Relaxed structures: Pb4Sn3S7

One point defect at a time was put into Pb4Sn3S7: Sn-on-S antisite (site 3 of 7); Pb vacancy (site 3 of 4); S-on-Pb antisite (site 3 of 4). The perfect cell has 28 atoms. Its lattice was held, and the atoms relaxed.

Pb4Sn3S7 (Imm2), relaxed in r2SCAN+rVV10:
{"group": "Imm2", "cell": {"a": 4.147, "b": 5.877, "c": 29.199}, "sites": [["Pb", "2a", 0, 0, 0.2848], ["Pb", "2a", 0, 0, 0.4281], ["Pb", "2a", 0, 0, 0.573], ["Pb", "2a", 0, 0, 0], ["S", "2b", 0, 0.5, 0.0013], ["S", "2b", 0, 0.5, 0.1469], ["S", "2b", 0, 0.5, 0.2861], ["S", "2b", 0, 0.5, 0.4256], ["S", "2b", 0, 0.5, 0.5726], ["S", "2b", 0, 0.5, 0.7112], ["S", "2b", 0, 0.5, 0.8563], ["Sn", "2a", 0, 0, 0.1436], ["Sn", "2a", 0, 0, 0.7146], ["Sn", "2a", 0, 0, 0.856]]}

A neutral Sn-on-S antisite (site 3 of 7) in Pb4Sn3S7 (Imm2), 28-atom cell, relaxed in r2SCAN:
28
Lattice="4.1753 5.9113 0 -4.1753 5.9113 0 -2.0876 -2.9556 14.6263" pbc="T T T"
S 0 2.956 0.048
S 0 8.867 0.044
Pb -0.032 0.008 0.1
Pb 0.032 5.904 0.1
S 2.088 5.911 2.036
Pb -2.088 2.955 2.198
Pb 2.088 2.956 2.198
S -2.088 5.911 2.236
S 0 8.867 4.237
S 0 2.956 4.268
Sn -4.121 5.889 4.259
Sn -0.054 5.934 4.259
S -2.088 5.911 6.096
S 2.088 5.911 6.186
Sn -2.067 2.912 6.321
Sn 2.067 2.999 6.321
S 0 2.956 8.189
S -4.175 2.956 8.261
Pb -0.007 0.025 8.389
Pb 0.007 5.886 8.389
S -2.088 0 10.336
Sn -2.168 2.96 10.443
S -2.088 5.911 10.371
Sn -2.008 8.862 10.443
S -4.175 2.956 12.175
Sn 0 2.956 12.389
Pb -4.174 5.867 12.612
Pb -0.001 5.956 12.612

A neutral Sn-on-S antisite (site 3 of 7) in Pb4Sn3S7 (Imm2), 28-atom cell, relaxed in PBEsol:
28
Lattice="4.1217 5.8353 0 -4.1217 5.8353 0 -2.0609 -2.9176 14.4406" pbc="T T T"
Pb -0.001 0.002 0.064
S 0 2.918 0.071
Pb 0.001 5.834 0.064
S 0 8.753 0.053
Pb -2.06 2.912 2.127
Pb 2.06 2.924 2.127
S 2.061 5.835 2.077
S -2.061 5.835 2.212
S 0 2.918 4.235
Sn -4.1 5.829 4.167
Sn -0.021 5.841 4.167
S 0 8.753 4.248
S -2.061 5.835 6.057
S 2.061 5.835 6.109
Sn -2.056 2.903 6.215
Sn 2.056 2.932 6.215
Pb -0.004 0.026 8.243
S -4.122 2.918 8.193
S 0 2.918 8.207
Pb 0.004 5.81 8.243
S -2.061 0 10.228
Sn -2.116 2.925 10.269
S -2.061 5.835 10.252
Sn -2.006 8.745 10.269
S -4.122 2.918 12.129
Sn 0 2.918 12.25
Pb -4.121 5.769 12.399
Pb -0.001 5.901 12.399

A neutral Sn-on-S antisite (site 3 of 7) in Pb4Sn3S7 (Imm2), 28-atom cell, relaxed in r2SCAN+rVV10:
28
Lattice="4.1471 5.8775 0 -4.1471 5.8775 0 -2.0735 -2.9387 14.5995" pbc="T T T"
Pb -0.017 0.007 0.083
S 0 2.939 0.058
Pb 0.017 5.871 0.083
S 0 8.816 0.05
S 2.074 5.877 2.04
Pb -2.073 2.934 2.18
Pb 2.073 2.943 2.18
S -2.074 5.877 2.244
Sn -4.104 5.861 4.237
Sn -0.043 5.894 4.237
S 0 2.939 4.271
S 0 8.816 4.252
S -2.074 5.877 6.093
S 2.074 5.877 6.179
Sn -2.06 2.906 6.304
Sn 2.06 2.972 6.304
S 0 2.939 8.21
S -4.147 2.939 8.259
Pb -0.004 0.023 8.36
Pb 0.004 5.854 8.36
S -2.074 0 10.324
Sn -2.138 2.94 10.416
S -2.074 5.877 10.359
Sn -2.009 8.815 10.416
S -4.147 2.939 12.174
Sn 0 2.939 12.379
Pb -4.147 5.828 12.572
Pb 0 5.927 12.572

A neutral Pb vacancy (site 3 of 4) in Pb4Sn3S7 (Imm2), 28-atom cell, relaxed in r2SCAN:
27
Lattice="4.1753 5.9113 0 -4.1753 5.9113 0 -2.0876 -2.9556 14.6263" pbc="T T T"
Pb 0 5.911 0.021
S 0.091 2.953 0.119
S -0.091 8.87 0.119
S -2.01 5.897 1.912
S 2.01 5.926 1.912
Pb -2.088 2.956 1.959
Pb 2.088 2.956 2.024
Sn 0 5.911 4.221
Sn 0 0 4.3
S -0.132 2.956 4.452
S 0.132 8.867 4.452
S -2.109 5.929 6.06
S 2.109 5.894 6.06
Sn -2.088 2.956 6.175
Sn 2.088 2.956 6.322
Pb 0 0 8.46
Pb 0 5.911 8.515
S -4.426 2.943 8.63
S 0.251 2.968 8.63
S -2.071 -0.156 10.387
S -2.104 6.067 10.387
Sn -2.088 2.956 10.536
Sn 2.088 2.956 10.47
S 0.179 2.936 12.192
S -4.354 2.975 12.192
Pb 0 0 12.543
Pb 2.088 2.956 14.566

A neutral Pb vacancy (site 3 of 4) in Pb4Sn3S7 (Imm2), 28-atom cell, relaxed in PBEsol:
27
Lattice="4.1217 5.8353 0 -4.1217 5.8353 0 -2.0609 -2.9176 14.4406" pbc="T T T"
S 0.076 2.92 0.115
S -0.076 8.751 0.115
S -2.014 5.823 1.948
S 2.014 5.847 1.948
Pb -2.061 2.918 1.969
Pb 2.061 2.918 2.028
Sn 0 5.835 4.145
Sn 0 0 4.189
S -0.102 2.913 4.376
S 0.102 8.758 4.376
S -2.071 5.838 6.018
S 2.071 5.833 6.018
Sn -2.061 2.918 6.153
Sn 2.061 2.918 6.236
Pb 0 0 8.323
Pb 0 5.835 8.346
S -4.286 2.905 8.454
S 0.164 2.931 8.454
S -2.053 -0.13 10.266
Sn 2.061 2.918 10.332
S -2.069 5.965 10.266
Sn -2.061 2.918 10.385
S -4.241 2.925 12.084
S 0.119 2.911 12.084
Pb 0 0 12.372
Pb -2.061 2.918 14.435
Pb 2.061 2.918 14.366

A neutral Pb vacancy (site 3 of 4) in Pb4Sn3S7 (Imm2), 28-atom cell, relaxed in r2SCAN+rVV10:
27
Lattice="4.1471 5.8775 0 -4.1471 5.8775 0 -2.0735 -2.9387 14.5995" pbc="T T T"
Pb 0 5.877 0.002
S 0.079 2.938 0.111
S -0.079 8.817 0.111
S -2.001 5.866 1.924
S 2.001 5.889 1.924
Pb -2.074 2.939 1.966
Pb 2.074 2.939 2.024
Sn 0 5.877 4.2
Sn 0 0 4.273
S -0.121 2.938 4.439
S 0.121 8.817 4.439
S -2.094 5.89 6.058
S 2.094 5.865 6.058
Sn -2.074 2.939 6.179
Sn 2.074 2.939 6.308
Pb 0 0 8.437
Pb 0 5.877 8.478
S -4.376 2.927 8.606
S 0.229 2.95 8.606
S -2.064 -0.154 10.378
S -2.083 6.031 10.378
Sn -2.074 2.939 10.513
Sn 2.074 2.939 10.454
S -4.311 2.942 12.185
S 0.164 2.935 12.185
Pb 0 0 12.518
Pb 2.074 2.939 14.535

A neutral S-on-Pb antisite (site 3 of 4) in Pb4Sn3S7 (Imm2), 28-atom cell, relaxed in r2SCAN:
28
Lattice="4.1753 5.9113 0 -4.1753 5.9113 0 -2.0876 -2.9556 14.6263" pbc="T T T"
Pb 0 5.911 0.009
S 0.061 2.941 0.199
S -0.061 8.882 0.199
Pb -2.088 2.956 2.052
Pb 2.088 2.956 2.123
S -2.162 5.9 2.223
S 2.162 5.922 2.223
Sn 0 0 4.179
Sn 0 5.911 4.153
S -0.137 2.952 4.378
S 0.137 8.871 4.378
Sn -2.088 2.956 6.169
S -2.142 5.936 6.168
S 2.142 5.887 6.168
Sn 2.088 2.956 6.42
Pb 0 5.911 8.179
Pb 0 0 8.334
S -4.417 2.936 8.443
S 0.242 2.975 8.443
Sn 2.088 2.956 10.409
S -1.864 -0.033 10.566
S -2.311 5.944 10.566
Sn -2.088 2.956 10.795
S 0 5.911 10.848
S -0.143 2.911 12.6
S -4.032 3 12.6
Pb 0 0 12.726
Pb 2.088 2.956 14.592

A neutral S-on-Pb antisite (site 3 of 4) in Pb4Sn3S7 (Imm2), 28-atom cell, relaxed in PBEsol:
28
Lattice="4.1217 5.8353 0 -4.1217 5.8353 0 -2.0609 -2.9176 14.4406" pbc="T T T"
S 0.031 2.911 0.193
S -0.031 8.76 0.193
Pb -2.061 2.918 2.058
Pb 2.061 2.918 2.118
S -2.066 5.823 2.176
S 2.066 5.847 2.176
Sn 0 0 4.121
Sn 0 5.835 4.075
S -0.07 2.918 4.349
S 0.07 8.752 4.349
S -2.122 5.848 6.107
S 2.122 5.823 6.107
Sn -2.061 2.918 6.208
Sn 2.061 2.918 6.281
Pb 0 5.835 8.084
Pb 0 0 8.212
S -4.218 2.9 8.379
S 0.097 2.935 8.379
S -1.847 -0.013 10.443
Sn 2.061 2.918 10.376
S -2.274 5.848 10.443
Sn -2.061 2.918 10.48
S 0 5.835 10.759
S -4.081 2.943 12.38
S -0.041 2.892 12.38
Pb 0 0 12.578
Pb -2.061 2.918 14.396
Pb 2.061 2.918 14.37

A neutral S-on-Pb antisite (site 3 of 4) in Pb4Sn3S7 (Imm2), 28-atom cell, relaxed in r2SCAN+rVV10:
28
Lattice="4.1471 5.8775 0 -4.1471 5.8775 0 -2.0735 -2.9387 14.5995" pbc="T T T"
S 0.042 2.927 0.19
S -0.042 8.828 0.19
Pb -2.074 2.939 2.056
Pb 2.074 2.939 2.118
S -2.136 5.868 2.213
S 2.136 5.887 2.213
Sn 0 5.877 4.142
Sn 0 0 4.168
S -0.116 2.933 4.379
S 0.116 8.822 4.379
Sn -2.074 2.939 6.19
S -2.127 5.9 6.156
S 2.127 5.855 6.156
Sn 2.074 2.939 6.395
Pb 0 5.877 8.18
Pb 0 0 8.312
S -4.359 2.92 8.442
S 0.212 2.957 8.442
Sn 2.074 2.939 10.418
S -1.844 -0.026 10.549
S -2.304 5.903 10.549
Sn -2.074 2.939 10.732
S 0 5.877 10.849
S -0.12 2.906 12.562
S -4.027 2.971 12.562
Pb 0 0 12.708
Pb 2.074 2.939 14.547
Pb -2.074 2.939 14.597
